Relaxed structures: Mo2VSe5Te

In a sheet of Mo2VSe5Te, one Mo atom in 6 (next to 4 Se and 2 Te) was replaced by Al, Nb or W. All runs used one cell of 27 atoms, in which the atoms and the in-plane lattice relaxed.

A sheet of Mo2VSe5Te, spin-polarized, relaxed in r2SCAN:
27
Lattice="-5.0438 -8.7624 0 10.0877 0 0 0 0 16.5388" pbc="T T F"
Te -1.681 -4.89 6.507
Te 1.681 -4.89 6.507
Te 5.044 -4.89 6.507
Se 0 -1.884 6.685
Se 3.363 -1.884 6.685
Se 6.725 -1.884 6.685
Se -3.363 -7.815 6.761
Se 0 -7.815 6.761
Se 3.363 -7.815 6.761
Mo 0 -3.781 8.332
Mo 3.363 -3.781 8.332
Mo 6.725 -3.781 8.332
V -1.681 -6.901 8.35
V 1.681 -6.901 8.35
V 5.044 -6.901 8.35
Mo 1.681 -1.016 8.371
Mo 5.044 -1.016 8.371
Mo 8.406 -1.016 8.371
Se -1.681 -4.892 9.88
Se 1.681 -4.892 9.88
Se 5.044 -4.892 9.88
Se -3.363 -7.782 9.957
Se 0 -7.782 9.957
Se 3.363 -7.782 9.957
Se 0 -1.931 10.04
Se 3.363 -1.931 10.04
Se 6.725 -1.931 10.04

A sheet of Mo2VSe5Te, spin-polarized, relaxed in PBEsol:
27
Lattice="-4.9517 -8.5998 0 9.9035 0 0 0 0 16.5388" pbc="T T F"
Te -1.651 -4.812 6.497
Te 1.651 -4.812 6.497
Te 4.952 -4.812 6.497
Se 0 -1.855 6.676
Se 3.301 -1.855 6.676
Se 6.602 -1.855 6.676
Se -3.301 -7.658 6.751
Se 0 -7.658 6.751
Se 3.301 -7.658 6.751
V -1.651 -6.756 8.349
V 1.651 -6.756 8.349
V 4.952 -6.756 8.349
Mo 0 -3.733 8.335
Mo 3.301 -3.733 8.335
Mo 6.602 -3.733 8.335
Mo 1.651 -0.987 8.368
Mo 4.952 -0.987 8.368
Mo 8.253 -0.987 8.368
Se -1.651 -4.811 9.902
Se 1.651 -4.811 9.902
Se 4.952 -4.811 9.902
Se -3.301 -7.625 9.961
Se 0 -7.625 9.961
Se 3.301 -7.625 9.961
Se 0 -1.897 10.044
Se 3.301 -1.897 10.044
Se 6.602 -1.897 10.044

Al substituting for Mo (next to 4 Se and 2 Te) in a sheet of Mo2VSe5Te, 1 in 6, spin-polarized, relaxed in r2SCAN:
27
Lattice="-5.0172 -8.8823 0 10.0344 0 0 0 0 16.5388" pbc="T T F"
Te 1.672 -5.012 6.303
Te -1.587 -5.049 6.473
Te 4.932 -5.049 6.473
Se 0.027 -7.973 6.711
Se 3.318 -7.973 6.711
Se -3.345 -7.929 6.719
Se -0.026 -1.89 6.674
Se 3.371 -1.89 6.674
Se 6.69 -2.086 6.954
V -1.622 -7.062 8.287
V 4.967 -7.062 8.287
V 1.672 -6.963 8.291
Mo 0.147 -3.823 8.265
Mo 3.197 -3.823 8.265
Mo 1.672 -1.023 8.341
Mo 4.954 -0.94 8.424
Mo 8.425 -0.94 8.424
Al 6.69 -3.691 8.83
Se -1.571 -4.994 9.803
Se 4.916 -4.994 9.803
Se -3.345 -7.862 9.892
Se 1.672 -4.969 9.886
Se 0.005 -7.823 9.953
Se 3.34 -7.823 9.953
Se 0.021 -1.984 10.019
Se 3.324 -1.984 10.019
Se 6.69 -1.745 10.215

Al substituting for Mo (next to 4 Se and 2 Te) in a sheet of Mo2VSe5Te, 1 in 6, spin-polarized, relaxed in PBEsol:
27
Lattice="-4.8955 -8.7069 0 9.7909 0 0 0 0 16.5388" pbc="T T F"
Te 1.632 -4.924 6.296
Te -1.629 -4.963 6.486
Te 4.893 -4.963 6.486
Se -3.264 -7.788 6.71
Se 0.021 -7.791 6.684
Se 3.243 -7.791 6.684
Se -0.031 -1.862 6.654
Se 3.294 -1.862 6.654
Se 6.527 -2.005 6.923
V -1.584 -6.937 8.293
V 4.847 -6.937 8.293
V 1.632 -6.758 8.279
Mo 0.12 -3.767 8.262
Mo 3.144 -3.767 8.262
Mo 1.632 -1.013 8.341
Mo 4.826 -0.902 8.42
Mo 8.228 -0.902 8.42
Al 6.527 -3.598 8.812
Se -1.533 -4.931 9.828
Se 4.797 -4.931 9.828
Se -3.264 -7.722 9.914
Se 1.632 -4.878 9.91
Se 0.015 -7.643 9.965
Se 3.249 -7.643 9.965
Se 0.012 -1.97 10.032
Se 3.251 -1.97 10.032
Se 6.527 -1.676 10.22

Nb substituting for Mo (next to 4 Se and 2 Te) in a sheet of Mo2VSe5Te, 1 in 6, spin-polarized, relaxed in r2SCAN:
27
Lattice="-5.0689 -8.7941 0 10.1378 0 0 0 0 16.5388" pbc="T T F"
Te -1.655 -4.939 6.502
Te 1.69 -4.891 6.51
Te 5.034 -4.939 6.502
Se 0.002 -1.884 6.683
Se 3.377 -1.884 6.683
Se 6.759 -1.869 6.657
Se 0.009 -7.851 6.754
Se 3.371 -7.851 6.754
Se -3.379 -7.828 6.783
V 1.69 -6.928 8.344
Mo 0.004 -3.778 8.33
Mo 3.375 -3.778 8.33
V -1.64 -6.954 8.356
V 5.019 -6.954 8.356
Nb 6.759 -3.753 8.351
Mo 1.69 -1.012 8.371
Mo 5.051 -1.015 8.369
Mo 8.466 -1.015 8.369
Se -3.379 -7.797 9.941
Se -1.651 -4.95 9.88
Se 5.03 -4.95 9.88
Se 1.69 -4.898 9.873
Se 0.014 -7.82 9.96
Se 3.365 -7.82 9.96
Se 0.002 -1.931 10.04
Se 3.377 -1.931 10.04
Se 6.759 -1.897 10.072

Nb substituting for Mo (next to 4 Se and 2 Te) in a sheet of Mo2VSe5Te, 1 in 6, spin-polarized, relaxed in PBEsol:
27
Lattice="-4.9767 -8.6303 0 9.9535 0 0 0 0 16.5388" pbc="T T F"
Te -1.63 -4.853 6.494
Te 4.948 -4.853 6.494
Te 1.659 -4.821 6.509
Se 6.636 -1.832 6.642
Se 0.008 -7.695 6.745
Se 3.31 -7.695 6.745
Se 0 -1.853 6.669
Se 3.318 -1.853 6.669
Se -3.318 -7.679 6.77
V 1.659 -6.797 8.346
Mo 0.003 -3.716 8.333
Mo 3.315 -3.716 8.333
V -1.622 -6.808 8.353
V 4.94 -6.808 8.353
Nb 6.636 -3.692 8.352
Mo 1.659 -0.996 8.368
Mo 4.965 -0.994 8.366
Mo 8.307 -0.994 8.366
Se -3.318 -7.649 9.946
Se -1.624 -4.859 9.9
Se 4.941 -4.859 9.9
Se 1.659 -4.823 9.885
Se 0.012 -7.665 9.963
Se 3.306 -7.665 9.963
Se 0 -1.897 10.05
Se 3.317 -1.897 10.05
Se 6.636 -1.859 10.085

W substituting for Mo (next to 4 Se and 2 Te) in a sheet of Mo2VSe5Te, 1 in 6, spin-polarized, relaxed in r2SCAN:
27
Lattice="-5.0437 -8.7649 0 10.0873 0 0 0 0 16.5388" pbc="T T F"
Te -1.68 -4.891 6.509
Te 1.681 -4.888 6.508
Te 5.042 -4.891 6.509
Se 0.001 -1.883 6.682
Se 3.361 -1.883 6.682
Se 6.725 -1.886 6.681
Se -3.362 -7.821 6.758
Se 0.001 -7.82 6.761
Se 3.362 -7.82 6.761
V -1.683 -6.91 8.348
V 5.045 -6.91 8.348
Mo 0.002 -3.775 8.332
Mo 3.361 -3.775 8.332
W 6.725 -3.77 8.338
V 1.681 -6.904 8.351
Mo 1.681 -1.018 8.37
Mo 5.04 -1.02 8.37
Mo 8.409 -1.02 8.37
Se -1.687 -4.89 9.878
Se 1.681 -4.891 9.881
Se 5.049 -4.89 9.878
Se -3.362 -7.788 9.957
Se -0.001 -7.787 9.957
Se 3.364 -7.787 9.957
Se 0.002 -1.93 10.043
Se 3.36 -1.93 10.043
Se 6.725 -1.93 10.046

W substituting for Mo (next to 4 Se and 2 Te) in a sheet of Mo2VSe5Te, 1 in 6, spin-polarized, relaxed in PBEsol:
27
Lattice="-4.9546 -8.6037 0 9.9092 0 0 0 0 16.5388" pbc="T T F"
Te -1.647 -4.816 6.5
Te 1.652 -4.811 6.502
Te 4.95 -4.816 6.5
Se -3.303 -7.664 6.749
Se 0.001 -1.853 6.672
Se 3.302 -1.853 6.672
Se 6.606 -1.852 6.671
Se 0.001 -7.665 6.75
Se 3.302 -7.665 6.75
V -1.651 -6.769 8.347
V 1.652 -6.764 8.35
V 4.954 -6.769 8.347
Mo 0.002 -3.724 8.334
Mo 3.302 -3.724 8.334
W 6.606 -3.72 8.341
Mo 1.652 -0.99 8.368
Mo 4.951 -0.991 8.368
Mo 8.261 -0.991 8.368
Se -1.652 -4.814 9.898
Se 1.652 -4.81 9.898
Se 4.955 -4.814 9.898
Se -3.303 -7.631 9.96
Se -0.001 -7.631 9.961
Se 3.304 -7.631 9.961
Se 0.002 -1.895 10.048
Se 3.301 -1.895 10.048
Se 6.606 -1.892 10.052
